Computed properties of Y4TiNi3O12 (P-1)

Y4TiNi3O12 was built from YTiO3 (Pnma) by replacing 75% of the Ti by Ni in an ordered pattern.

The DFT code relaxed the cell in PBE, with the DFT code's soft PAW datasets, plane waves to 420 eV, Gaussian smearing of 0.1 eV. A copy was also relaxed with the machine-learned potential SevenNet-0.

Computing times, on virtual CPUs of a shared Intel Xeon (Granite Rapids) server
Method | k-points | One run
PBE | 5×4×6 | 2.4 min on 8 CPUs
r2SCAN+rVV10 | 5×4×6 | 2.9 min on 8 CPUs
SevenNet-0 | n/a | under 1 s on 1 CPU
One run is the wall time to compute the 20-atom cell from scratch, at fixed geometry with those k-points, plus any analysis of its bands, orbitals and charges, which differs between methods.

PBE often misses the gap of magnetic compounds like this one. Bulk Y4TiNi3O12 was computed with parallel spins. At its relaxed geometry under PBE, one antiparallel start ends within 15 meV per magnetic atom, so the true order is left open.

The crystal is triclinic (P-1). Its primitive cell in POSCAR format:
Y4TiNi3O12
1.0
5.6199 -0.036 0.0068
-0.0486 7.5179 -0.0253
0.0064 -0.0175 5.2472
O Ni Ti Y
12 3 1 4
Direct
0.3002 0.4459 0.6889
0.1906 0.5526 0.1983
0.7978 0.0584 0.8162
0.6857 0.9468 0.3043
0.6998 0.5541 0.3111
0.8094 0.4474 0.8017
0.2022 0.9416 0.1838
0.3143 0.0532 0.6957
0.4635 0.249 0.1069
0.0353 0.7459 0.611
0.9647 0.2541 0.389
0.5365 0.751 0.8931
0.5 0.5 0
0 0.5 0.5
0 0 0.5
0.5 0 0
0.928 0.743 0.0232
0.5791 0.2556 0.5175
0.4209 0.7444 0.4825
0.072 0.257 0.9768

At 0 K, SevenNet-0 finds no imaginary vibration in a supercell of 80 atoms. Its PBE energy of mixing from YTiO3 and YNiO3 in the Pnma structure is −81 meV/atom.

Formation energy (eV/atom): PBE gives −2.522
Spin moment per atom (μB): PBE gives 0.20
Volume per atom (Å³): PBE gives 11.08, SevenNet-0 gives 11.26
Bulk modulus (GPa): SevenNet-0 gives 135

It has no band gap in PBE, and the states at the Fermi level are mainly Ni d and O p.